Relaxed structures: Y8Ni

The amount of Er in Y8Ni was varied, by putting it in place of one Y atom (14-fold site) in cells of 27, 18 and 9 atoms. In each cell the atoms and the lattice relaxed.

Y8Ni (P-62m), relaxed in HSE06:
{"group": "P-62m", "cell": {"a": 9.222, "c": 3.688}, "sites": [["Ni", "1b", 0, 0, 0.5], ["Y", "2c", "1/3", "2/3", 0], ["Y", "3f", 0, 0.2337, 0], ["Y", "3g", 0, 0.6057, 0.5]]}

Er substituting for Y (14-fold site) in Y8Ni (P-62m), 6.25% Er, spin-polarized, relaxed in PBEsol:
{"group": "Amm2", "cell": {"a": 7.218, "b": 15.561, "c": 9.004}, "sites": [["Er", "2a", 0, 0, 0.2366], ["Ni", "4c", 0.2514, 0, 0.9999], ["Y", "2b", 0.5, 0, 0.2376], ["Y", "4c", 0.2502, 0, 0.6093], ["Y", "4d", 0, 0.1176, 0.8819], ["Y", "4d", 0, 0.1673, 0.5005], ["Y", "4e", 0.5, 0.1177, 0.8817], ["Y", "4e", 0.5, 0.1668, 0.4998], ["Y", "8f", 0.2507, 0.1945, 0.1949]]}
